Cd4MgTe5 (R-3m)

This crystal was built from Ca4MgTe5 (R-3m) by replacing Ca by Cd.

How was it computed?
The geometry is from r2SCAN (our DFT code, 500 eV cutoff) under symmetry constraints. Single-point runs followed with rev-vdW-DF2 (VASP). Values from PBEsol (our DFT code) and the machine-learned potential PET-OMAD-S follow a separate relaxation.

Computing times, on virtual CPUs of a shared AMD EPYC server
Method | k-points | One run
r2SCAN (our DFT code) | 9×9×9 | 93 s on 2 CPUs
r2SCAN (VASP) | 9×9×9 | not given
PBEsol (our DFT code) | 9×9×9 | 1.9 min on 1 CPU
rev-vdW-DF2 (VASP) | 9×9×9 | not given
HSE06 (our DFT code) | 9×9×9 | 72 s on 16 CPUs
PET-OMAD-S | n/a | under 1 s on 1 CPU
One run is the wall time to compute the 10-atom cell from scratch, at fixed geometry with those k-points, plus any analysis of its bands, orbitals and charges, which differs between methods.

A machine-learned potential finds that this structure, once disturbed, distorts and gains at least 58 meV per atom. The density of states is a broadened average over interpolated bands, and can be 20% or more from the value at the Fermi level itself.

Where are the atoms?
data_Cd4MgTe5
_symmetry_space_group_name_H-M 'R-3m'
_symmetry_Int_Tables_number 166
_cell_length_a 4.28
_cell_length_b 4.28
_cell_length_c 52.623
_cell_angle_alpha 90
_cell_angle_beta 90
_cell_angle_gamma 120
loop_
_atom_site_label
_atom_site_fract_x
_atom_site_fract_y
_atom_site_fract_z
Mg1 0 0 0
Cd1 0 0 0.2002
Cd2 0 0 0.3993
Te1 0 0 0.5
Te2 0 0 0.0994
Te3 0 0 0.3012

What does the calculation predict?
Property | r2SCAN | PBEsol | PET-OMAD-S | rev-vdW-DF2
Formation energy (eV/atom) | −0.509 | −0.364 | −0.368 | n/a
Volume per atom (Å³) | 27.82 | 26.80 | 26.72 | n/a
Bulk modulus (GPa) | n/a | 55 | 50 | n/a
Density of states at E_F (states/eV per atom) | 0.33 | 0.39 | n/a | 0.42
Shear modulus (GPa) | n/a | 22 | 23 | n/a
Debye temperature from elasticity (K) | n/a | 199 | 202 | n/a

It has no band gap in r2SCAN, and the states at the Fermi level are mainly Te p. It has none in HSE06 either. GAM in the program VASP disagrees on the formation energy, giving −0.143 eV/atom.

What is known of its stability?
At 0 K, PBEsol finds no imaginary vibration at the zone centre.